Relaxed structures: CoCuAl

In CoCuAl, one Al atom in 8 was replaced by In or Pb. All runs used one cell of 24 atoms, in which the atoms and the lattice relaxed.

In substituting for Al in CoCuAl (F-43m), 1 in 8, spin-polarized, relaxed in r2SCAN (VASP) (doubtful: the cells may differ in a second way, such as a distortion that only some of them made, so their differences needn't come from the stated change):
{"group": "F-43m", "cell": {"a": 11.253}, "sites": [["Al", "4a", 0, 0, 0], ["Al", "24g", 0.0082, 0.25, 0.75], ["Co", "4c", 0.25, 0.25, 0.25], ["Co", "4d", 0.25, 0.25, 0.75], ["Co", "24f", 0, 0, 0.2516], ["Cu", "16e", 0.1228, 0.1228, 0.8772], ["Cu", "16e", 0.1322, 0.1322, 0.3678], ["In", "4b", 0, 0, 0.5]]}

In substituting for Al in CoCuAl (F-43m), 1 in 8, spin-polarized, relaxed in PBEsol (VASP) (doubtful):
{"group": "F-43m", "cell": {"a": 11.005}, "sites": [["Al", "4b", 0, 0, 0.5], ["Al", "24g", 0.0024, 0.25, 0.75], ["Co", "4c", 0.25, 0.25, 0.25], ["Co", "4d", 0.25, 0.25, 0.75], ["Co", "24f", 0, 0, 0.2529], ["Cu", "16e", 0.1249, 0.1249, 0.6249], ["Cu", "16e", 0.1291, 0.1291, 0.1291], ["In", "4a", 0, 0, 0]]}
